Relaxed structures: DyAgCu4

In DyAgCu4, a fraction x of the Cu atoms was replaced by Au. Every composition used one cell of 12 atoms with 8 of these sites, and the atoms and the lattice relaxed.

DyAgCu4 (I-4m2), spin-polarized, relaxed in PBEsol:
{"group": "I-4m2", "cell": {"a": 4.969, "c": 7.035}, "sites": [["Ag", "2d", 0, 0.5, 0.75], ["Cu", "8i", 0, 0.2482, 0.3759], ["Dy", "2a", 0, 0, 0]]}

DyAgCu4 (I-4m2), spin-polarized, relaxed in r2SCAN:
{"group": "I-4m2", "cell": {"a": 5.015, "c": 7.099}, "sites": [["Ag", "2d", 0, 0.5, 0.75], ["Cu", "8i", 0, 0.2481, 0.3762], ["Dy", "2a", 0, 0, 0]]}

DyAgCu3Au (Cm), spin-polarized, relaxed in PBEsol:
{"group": "Cm", "cell": {"a": 8.781, "b": 5.071, "c": 5.132, "beta": 124.64}, "sites": [["Ag", "2a", 0.2559, 0.5, 0.2679], ["Au", "2a", 0.3747, 0, 0.1235], ["Cu", "2a", 0.374, 0, 0.6197], ["Cu", "4b", 0.1229, 0.2512, 0.62], ["Dy", "2a", 0.4997, 0.5, 0.9988]]}

DyAgAu4 (I-4m2), spin-polarized, relaxed in PBEsol:
{"group": "I-4m2", "cell": {"a": 5.446, "c": 7.745}, "sites": [["Ag", "2d", 0, 0.5, 0.75], ["Au", "8i", 0, 0.2492, 0.3754], ["Dy", "2a", 0, 0, 0]]}

DyAgAu4 (I-4m2), spin-polarized, relaxed in r2SCAN:
{"group": "I-4m2", "cell": {"a": 5.499, "c": 7.851}, "sites": [["Ag", "2d", 0, 0.5, 0.75], ["Au", "8i", 0, 0.2491, 0.3754], ["Dy", "2a", 0, 0, 0]]}
